Relaxed structures: CdSnO3

Biaxial strain was applied to CdSnO3 in the (100) plane. Positive strain is tensile. Indices refer to the conventional cell of the ordered crystal (C2/m). The atoms and the rest of the lattice relaxed, so that the only stress is the imposed one.

CdSnO3 (C2/m), relaxed in PBEsol (VASP):
{"group": "C2/m", "cell": {"a": 11.976, "b": 3.257, "c": 7.339, "beta": 106.64}, "sites": [["Cd", "4i", 0.1366, 0.5, 0.3514], ["O", "4i", 0.0443, 0.5, 0.8135], ["O", "4i", 0.1629, 0, 0.5633], ["O", "4i", 0.2153, 0, 0.1249], ["Sn", "4i", 0.1516, 0, 0.8297]]}

CdSnO3 (C2/m), -0.8% biaxial strain in the (100) plane, relaxed in PBEsol (VASP):
{"group": "C2/m", "cell": {"a": 12.057, "b": 3.231, "c": 7.28, "beta": 106.69}, "sites": [["Cd", "4i", 0.1374, 0.5, 0.3467], ["O", "4i", 0.0441, 0.5, 0.8156], ["O", "4i", 0.1618, 0, 0.5608], ["O", "4i", 0.2158, 0, 0.1262], ["Sn", "4i", 0.1506, 0, 0.8286]]}

CdSnO3 (C2/m), -1.6% biaxial strain in the (100) plane, relaxed in PBEsol (VASP):
{"group": "C2/m", "cell": {"a": 12.149, "b": 3.205, "c": 7.221, "beta": 106.83}, "sites": [["Cd", "4i", 0.138, 0.5, 0.3416], ["O", "4i", 0.0441, 0.5, 0.8174], ["O", "4i", 0.1608, 0, 0.5581], ["O", "4i", 0.2162, 0, 0.1273], ["Sn", "4i", 0.1497, 0, 0.8272]]}

CdSnO3 (C2/m), -2.4% biaxial strain in the (100) plane, relaxed in PBEsol (VASP):
{"group": "C2/m", "cell": {"a": 12.248, "b": 3.179, "c": 7.163, "beta": 107.02}, "sites": [["Cd", "4i", 0.1384, 0.5, 0.3365], ["O", "4i", 0.0441, 0.5, 0.8192], ["O", "4i", 0.1597, 0, 0.5551], ["O", "4i", 0.2167, 0, 0.1284], ["Sn", "4i", 0.1489, 0, 0.8256]]}

CdSnO3 (C2/m), -2.4% biaxial strain in the (100) plane, other dimensions held, relaxed in PBEsol (VASP):
{"group": "C2/m", "cell": {"a": 11.954, "b": 3.179, "c": 7.163, "beta": 106.27}, "sites": [["Cd", "4i", 0.1389, 0.5, 0.341], ["O", "4i", 0.0422, 0.5, 0.8248], ["O", "4i", 0.1573, 0, 0.5574], ["O", "4i", 0.2163, 0, 0.1295], ["Sn", "4i", 0.1481, 0, 0.8288]]}
